Relaxed structures: KBiS2

Films of KBiS2 with (10-10) faces were cut to different thicknesses. Each has the bulk's composition, and bare surfaces. The in-plane lattice was held at the bulk's, and all atoms relaxed.

KBiS2 (R-3m), relaxed in r2SCAN:
{"group": "R-3m", "cell": {"a": 4.128, "c": 22.189}, "sites": [["Bi", "3a", 0, 0, 0], ["K", "3b", 0, 0, 0.5], ["S", "6c", 0, 0, 0.2625]]}

The (10-10) surface of KBiS2 (R-3m), 3.6 Å film, relaxed in r2SCAN:
12
Lattice="22.1887 0 0 0 4.1277 0 0 0 15.4005" pbc="T T F"
S 8.478 0 4.895
Bi 6.784 2.064 4.859
K 10.072 2.064 6.833
S 6.001 2.064 7.13
S 12.962 2.064 7.558
K 3.698 0 7.7
Bi 14.792 0 7.7
S 16.623 2.064 7.843
S 1.395 2.064 8.271
K 19.513 2.064 8.567
S 21.107 0 10.505
Bi 0.613 2.064 10.542

The (10-10) surface of KBiS2 (R-3m), 3.6 Å film, relaxed in PBE:
12
Lattice="22.3451 0 0 0 4.1578 0 0 0 15.4005" pbc="T T F"
S 8.545 0 4.875
Bi 6.837 2.079 4.862
K 10.192 2.079 6.761
S 6.021 2.079 7.14
S 13.063 2.079 7.55
K 3.724 0 7.7
Bi 14.897 0 7.7
S 16.73 2.079 7.85
S 1.427 2.079 8.261
K 19.601 2.079 8.639
S 21.249 0 10.526
Bi 0.611 2.079 10.538

The (10-10) surface of KBiS2 (R-3m), 4.8 Å film, relaxed in r2SCAN:
16
Lattice="22.1887 0 0 0 4.1277 0 0 0 16.6007" pbc="T T F"
K 2.471 0 6.08
S 0.258 2.064 6.256
K 19.392 2.064 6.602
S 4.988 2.064 7.272
S 12.458 2.064 7.298
Bi 10.049 2.064 7.662
S 16.496 2.064 7.73
Bi 14.683 0 7.88
Bi 0.11 2.064 8.721
Bi 4.744 0 8.939
S 20.486 0 8.871
S 2.335 0 9.302
S 9.805 0 9.329
K 17.589 0 9.999
S 14.534 0 10.345
K 12.322 2.064 10.521

The (10-10) surface of KBiS2 (R-3m), 4.8 Å film, relaxed in PBE:
16
Lattice="22.3451 0 0 0 4.1578 0 0 0 16.6007" pbc="T T F"
K 2.433 0 6.061
S 0.232 2.079 6.225
K 19.526 2.079 6.606
S 5 2.079 7.264
S 12.585 2.079 7.266
Bi 10.159 2.079 7.666
S 16.609 2.079 7.698
Bi 14.788 0 7.883
Bi 0.109 2.079 8.717
Bi 4.738 0 8.935
S 20.633 0 8.902
S 2.312 0 9.335
S 9.897 0 9.337
K 17.716 0 9.995
S 14.664 0 10.376
K 12.464 2.079 10.54

The (10-10) surface of KBiS2 (R-3m), 6.0 Å film, relaxed in r2SCAN:
20
Lattice="22.1887 0 0 0 4.1277 0 0 0 17.801" pbc="T T F"
K 20.384 2.064 5.867
Bi 7.834 2.064 6.025
S 1.044 2.064 6.511
K 3.201 0 7.001
S 13.833 2.064 7.319
S 8.958 0 7.381
S 5.842 2.064 7.445
S 20.4 0 8.095
Bi 15.04 0 8.472
Bi 0 2.064 8.9
K 11.094 2.064 8.9
Bi 7.148 0 9.329
S 1.788 0 9.706
S 13.23 0 10.42
S 16.346 2.064 10.356
S 8.355 2.064 10.482
K 18.987 0 10.8
S 21.145 2.064 11.29
Bi 14.354 2.064 11.776
K 1.804 2.064 11.934

The (10-10) surface of KBiS2 (R-3m), 6.0 Å film, relaxed in PBE:
20
Lattice="22.3451 0 0 0 4.1578 0 0 0 17.801" pbc="T T F"
Bi 7.902 2.079 5.928
K 20.496 2.079 5.862
S 1.03 2.079 6.384
K 3.167 0 6.928
S 9.048 0 7.268
S 5.89 2.079 7.349
S 13.96 2.079 7.389
S 20.503 0 8.109
Bi 15.148 0 8.576
Bi 0 2.079 8.9
K 11.173 2.079 8.9
Bi 7.198 0 9.225
S 1.843 0 9.692
S 8.385 2.079 10.412
S 13.297 0 10.533
S 16.455 2.079 10.452
K 19.178 0 10.873
S 21.315 2.079 11.417
K 1.849 2.079 11.939
Bi 14.443 2.079 11.873

The (10-10) surface of KBiS2 (R-3m), 7.2 Å film, relaxed in r2SCAN:
24
Lattice="22.1887 0 0 0 4.1277 0 0 0 19.0012" pbc="T T F"
Bi 7.092 2.064 6.101
S 14.277 2.064 6.224
S 8.693 0 6.477
S 0.957 2.064 7.074
K 18.576 2.064 7.342
K 3.127 0 7.618
K 11.376 2.064 7.608
Bi 15.019 0 7.74
S 5.681 2.064 8.118
S 20.233 0 8.871
Bi 22.005 2.064 9.21
S 13.066 0 9.339
S 16.519 2.064 9.662
Bi 7.58 0 9.791
S 9.352 2.064 10.131
S 1.715 0 10.883
Bi 14.566 2.064 11.261
K 18.209 0 11.394
K 4.269 2.064 11.383
K 11.009 0 11.659
S 6.439 0 11.928
S 20.892 2.064 12.525
S 15.308 0 12.777
Bi 0.304 0 12.9

The (10-10) surface of KBiS2 (R-3m), 7.2 Å film, relaxed in PBE:
24
Lattice="22.3451 0 0 0 4.1578 0 0 0 19.0012" pbc="T T F"
Bi 7.155 2.079 6.07
S 14.312 2.079 6.224
S 8.756 0 6.437
S 1.01 2.079 7.052
K 18.81 2.079 7.318
K 3.173 0 7.557
Bi 15.071 0 7.748
K 11.456 2.079 7.666
S 5.723 2.079 8.1
S 20.43 0 8.855
Bi 22.213 2.079 9.212
S 13.137 0 9.427
S 16.657 2.079 9.575
Bi 7.58 0 9.789
S 9.364 2.079 10.146
S 1.725 0 10.901
K 18.338 0 11.335
Bi 14.722 2.079 11.253
K 4.275 2.079 11.444
K 10.984 0 11.684
S 6.439 0 11.95
S 21.037 2.079 12.564
S 15.482 0 12.777
Bi 0.293 0 12.931
